Relaxed structures: TiS

In TiS, every S atom was replaced by Se or Te. Each began in the structure of TiS, and the atoms and the lattice relaxed within its symmetry.

TiTe (P63/mmc), unstable to distortion according to a learned potential, relaxed in PBEsol (VASP):
{"group": "P6_3/mmc", "cell": {"a": 3.61, "c": 7.226}, "sites": [["Te", "2c", "1/3", "2/3", 0.25], ["Ti", "2a", 0, 0, 0]]}

TiSe (P63/mmc), held on the lattice of TiS, relaxed in PBEsol (VASP):
{"group": "P6_3/mmc", "cell": {"a": 3.207, "c": 6.412}, "sites": [["Se", "2c", "1/3", "2/3", 0.25], ["Ti", "2a", 0, 0, 0]]}
